Relaxed structures: InGa2As3

One point defect at a time was put into InGa2As3: Ga vacancy (site 2 of 2); In-on-As antisite (next to 3 Ga and 1 In); As vacancy (next to 1 Ga and 3 In). The perfect cell has 24 atoms. Its lattice was held, and the atoms relaxed.

A neutral Ga vacancy (site 2 of 2) in InGa2As3 (P3m1), 24-atom cell, relaxed in PBE (GPAW):
{"group": "P3m1", "cell": {"a": 8.35, "c": 10.252}, "sites": [["As", "1a", 0, 0, 0.1425], ["As", "1b", "1/3", "2/3", 0.7322], ["As", "1c", "2/3", "1/3", 0.4148], ["As", "3d", 0.1573, 0.3146, 0.4055], ["As", "3d", 0.3297, 0.1648, 0.7386], ["As", "3d", 0.5014, 0.0028, 0.0963], ["Ga", "1c", "2/3", "1/3", 0.6621], ["Ga", "3d", 0.0077, 0.5039, 0.3431], ["Ga", "3d", 0.1655, 0.331, 0.651], ["In", "1b", "1/3", "2/3", 0.9959], ["In", "3d", 0.3143, 0.1571, 0.0031]]}

A neutral In-on-As antisite (next to 3 Ga and 1 In) in InGa2As3 (P3m1), 24-atom cell, relaxed in PBE (GPAW):
{"group": "P3m1", "cell": {"a": 8.35, "c": 10.252}, "sites": [["As", "1b", "1/3", "2/3", 0.4213], ["As", "1c", "2/3", "1/3", 0.0884], ["As", "3d", 0.0015, 0.5008, 0.7402], ["As", "3d", 0.1677, 0.3353, 0.1016], ["As", "3d", 0.3379, 0.1689, 0.4119], ["Ga", "1b", "1/3", "2/3", 0.6613], ["Ga", "1c", "2/3", "1/3", 0.3283], ["Ga", "3d", 0.1682, 0.3365, 0.3427], ["Ga", "3d", 0.3487, 0.1744, 0.653], ["In", "1a", 0, 0, 0.0097], ["In", "1a", 0, 0, 0.7426], ["In", "3d", 0.0031, 0.5016, 0.0001]]}

A neutral As vacancy (next to 1 Ga and 3 In) in InGa2As3 (P3m1), 24-atom cell, spin-polarized, relaxed in PBE (GPAW):
{"group": "P3m1", "cell": {"a": 8.35, "c": 10.252}, "sites": [["As", "1b", "1/3", "2/3", 0.7399], ["As", "1c", "2/3", "1/3", 0.4195], ["As", "3d", 0.1702, 0.3404, 0.4115], ["As", "3d", 0.3296, 0.1648, 0.7399], ["As", "3d", 0.5058, 0.0115, 0.087], ["Ga", "1a", 0, 0, 0.3733], ["Ga", "1c", "2/3", "1/3", 0.6679], ["Ga", "3d", 0.1667, 0.3334, 0.6594], ["Ga", "3d", 0.5035, 0.007, 0.3293], ["In", "1b", "1/3", "2/3", 0.0081], ["In", "3d", 0.2821, 0.141, 0.0043]]}
